Trigonal SrCu6F8 from first principles

SrCu6F8 was derived from SrAg6F8 (R-3) by replacing Ag by Cu.

Method
Structure relaxed by r2SCAN in the program VASP. Also run on that structure: the hybrid HSE06 (VASP). Relaxed separately: PBEsol (VASP) and the machine-learned potential PET-MAD-S 1.6.

Computing times, on virtual CPUs of a shared Intel Xeon server
Method | k-points | One run
r2SCAN (VASP) | 4×4×4 | not given
r2SCAN (GPAW) | 4×4×4 | 3.5 min on 8 CPUs
PBEsol (VASP) | 4×4×4 | not given
LAK (VASP) | 4×4×4 | not given
MGGAC (VASP) | 4×4×4 | not given
HSEsol (VASP) | 2×2×2 | not given
HSE06 (VASP) | 2×2×2 | not given
PET-MAD-S 1.6 | n/a | under 1 s on 1 CPU
One run is the wall time to compute the 15-atom cell from scratch, at fixed geometry with those k-points, plus any analysis of its bands, orbitals and charges, which differs between methods.

Structure
The crystal is trigonal (R-3). Its primitive cell in extended XYZ format, in Å:
15
Lattice="4.2715 2.4662 2.9464 -4.2715 2.4662 2.9464 0 -4.9323 2.9464" pbc="T T T"
F 0 0 6.339
F 0 0 2.5
F 1.089 2.878 4.944
F -1.089 -2.878 3.895
F 1.948 -2.382 4.944
F -1.948 2.382 3.895
F -3.037 -0.496 4.944
F 3.037 0.496 3.895
Sr 0 0 0
Cu -0.961 1.456 5.315
Cu 0.961 -1.456 3.525
Cu 1.742 0.104 5.315
Cu -1.742 -0.104 3.525
Cu -0.781 -1.561 5.315
Cu 0.781 1.561 3.525

Sr has 8 F at 2.50 to 2.51 Å; Cu has 3 F at 1.96 to 2.16 Å.

Properties
Property | r2SCAN | HSE06 | PBEsol | PET-MAD-S 1.6
Band gap (eV) | 0.57 | 1.91 | 0.33 | n/a
Formation energy (eV/atom) | −1.746 | n/a | −1.511 | −1.736
Volume per atom (Å³) | 12.42 | n/a | 12.25 | 12.37
Bulk modulus (GPa) | n/a | n/a | n/a | 78
Harmonic-mean electron mass (m_e) | 1.091 | n/a | 1.086 | n/a

In r2SCAN the gap is indirect; the valence edge is mainly Cu d; the conduction edge is mainly Cu d.

Stability
At 0 K, PET-MAD-S 1.6 finds no imaginary vibration at the zone centre.